Relaxed structures: Mn2Fe5Ni

In Mn2Fe5Ni, every Ni atom was replaced by Co, Pd or Pt. Each began in the structure of Mn2Fe5Ni, and the atoms and the lattice relaxed within its symmetry.

Mn2Fe5Pt (Imm2), spin-polarized, not the ground state, relaxed in r2SCAN (VASP) (doubtful):
{"group": "Imm2", "cell": {"a": 2.653, "b": 17.525, "c": 4.582}, "sites": [["Fe", "2a", 0, 0, 0.3518], ["Fe", "4d", 0, 0.124, 0.6476], ["Fe", "4d", 0, 0.3716, 0.6705], ["Mn", "4d", 0, 0.2531, 0.3278], ["Pt", "2b", 0, 0.5, 0.3564]]}

Mn2Fe5Pt (Imm2), held on the lattice of Mn2Fe5Ni, relaxed in PBEsol (our DFT code):
{"group": "Imm2", "cell": {"a": 2.432, "b": 15.62, "c": 4.26}, "sites": [["Fe", "2a", 0, 0, 0.6652], ["Fe", "4d", 0, 0.1318, 0.3405], ["Fe", "4d", 0, 0.3707, 0.327], ["Mn", "4d", 0, 0.2501, 0.6666], ["Pt", "2b", 0, 0.5, 0.6665]]}
